Relaxed structures: CsKGe2Cl6

Hydrostatic pressure was applied to CsKGe2Cl6. The atoms and the lattice relaxed at each pressure.

CsKGe2Cl6 (P4/mmm), unstable to distortion according to a learned potential, relaxed in PBEsol (GPAW):
{"group": "P4/mmm", "cell": {"a": 5.167, "c": 10.35}, "sites": [["Cl", "1a", 0, 0, 0], ["Cl", "1b", 0, 0, 0.5], ["Cl", "4i", 0, 0.5, 0.2421], ["Cs", "1d", 0.5, 0.5, 0.5], ["Ge", "2g", 0, 0, 0.2472], ["K", "1c", 0.5, 0.5, 0]]}

CsKGe2Cl6 (P4/mmm), at 1.5 GPa, relaxed in PBEsol (GPAW):
{"group": "P4/mmm", "cell": {"a": 5.092, "c": 10.2}, "sites": [["Cl", "1a", 0, 0, 0], ["Cl", "1b", 0, 0, 0.5], ["Cl", "4i", 0, 0.5, 0.2418], ["Cs", "1d", 0.5, 0.5, 0.5], ["Ge", "2g", 0, 0, 0.2474], ["K", "1c", 0.5, 0.5, 0]]}

CsKGe2Cl6 (P4/mmm), at 3 GPa, relaxed in PBEsol (GPAW):
{"group": "P4/mmm", "cell": {"a": 5.031, "c": 10.072}, "sites": [["Cl", "1a", 0, 0, 0], ["Cl", "1b", 0, 0, 0.5], ["Cl", "4i", 0, 0.5, 0.2414], ["Cs", "1d", 0.5, 0.5, 0.5], ["Ge", "2g", 0, 0, 0.2475], ["K", "1c", 0.5, 0.5, 0]]}

CsKGe2Cl6 (P4/mmm), at 6 GPa, relaxed in PBEsol (GPAW):
{"group": "P4/mmm", "cell": {"a": 4.93, "c": 9.867}, "sites": [["Cl", "1a", 0, 0, 0], ["Cl", "1b", 0, 0, 0.5], ["Cl", "4i", 0, 0.5, 0.2409], ["Cs", "1d", 0.5, 0.5, 0.5], ["Ge", "2g", 0, 0, 0.2478], ["K", "1c", 0.5, 0.5, 0]]}
